Relaxed structures: HfZrO4

Biaxial strain was applied to HfZrO4 in the (001) plane. Positive strain is tensile. Indices refer to the conventional cell of the ordered crystal (P21/m). On the tetragonal axes of the simpler crystal in which Zr and Hf aren't told apart, (001) is of the type {100}. The atoms and the rest of the lattice relaxed, so that the only stress is the imposed one.

HfZrO4 (P21/m), -2% biaxial strain in the (001) plane, relaxed in PBEsol (VASP):
{"group": "P2_1/m", "cell": {"a": 5.05, "b": 3.499, "c": 7.253, "beta": 90.01}, "sites": [["Hf", "2e", 0.2487, 0.25, 0.876], ["O", "2e", 0.0411, 0.25, 0.1234], ["O", "2e", 0.0436, 0.25, 0.6266], ["O", "2e", 0.4609, 0.75, 0.8772], ["O", "2e", 0.4639, 0.75, 0.3728], ["Zr", "2e", 0.2476, 0.25, 0.374]]}

HfZrO4 (P21/m), -1% biaxial strain in the (001) plane, relaxed in PBEsol (VASP):
{"group": "P2_1/m", "cell": {"a": 5.102, "b": 3.535, "c": 7.194, "beta": 90.01}, "sites": [["Hf", "2e", 0.2498, 0.25, 0.876], ["O", "2e", 0.0438, 0.25, 0.1234], ["O", "2e", 0.0462, 0.25, 0.6266], ["O", "2e", 0.4555, 0.75, 0.8775], ["O", "2e", 0.4587, 0.75, 0.3725], ["Zr", "2e", 0.2481, 0.25, 0.374]]}

HfZrO4 (P21/m), +1% biaxial strain in the (001) plane, relaxed in PBEsol (VASP):
{"group": "P2_1/m", "cell": {"a": 5.205, "b": 3.606, "c": 7.082, "beta": 90.0}, "sites": [["Hf", "2e", 0.2528, 0.25, 0.8759], ["O", "2e", 0.0495, 0.25, 0.1234], ["O", "2e", 0.0512, 0.25, 0.6266], ["O", "2e", 0.4463, 0.75, 0.8779], ["O", "2e", 0.4499, 0.75, 0.3721], ["Zr", "2e", 0.2501, 0.25, 0.374]]}

HfZrO4 (P21/m), +2% biaxial strain in the (001) plane, relaxed in PBEsol (VASP):
{"group": "P2_1/m", "cell": {"a": 5.256, "b": 3.642, "c": 7.029, "beta": 90.01}, "sites": [["Hf", "2e", 0.2549, 0.25, 0.8758], ["O", "2e", 0.053, 0.25, 0.1233], ["O", "2e", 0.054, 0.25, 0.6267], ["O", "2e", 0.4422, 0.75, 0.8781], ["O", "2e", 0.4461, 0.75, 0.3718], ["Zr", "2e", 0.2515, 0.25, 0.3741]]}

HfZrO4 (P21/m), +2% biaxial strain in the (001) plane, other dimensions held, relaxed in PBEsol (VASP):
{"group": "P2_1/m", "cell": {"a": 5.256, "b": 3.642, "c": 7.137, "beta": 90.01}, "sites": [["Hf", "2e", 0.2537, 0.25, 0.876], ["O", "2e", 0.0555, 0.25, 0.1233], ["O", "2e", 0.0571, 0.25, 0.6267], ["O", "2e", 0.4411, 0.75, 0.8782], ["O", "2e", 0.4444, 0.75, 0.3717], ["Zr", "2e", 0.2502, 0.25, 0.3739]]}
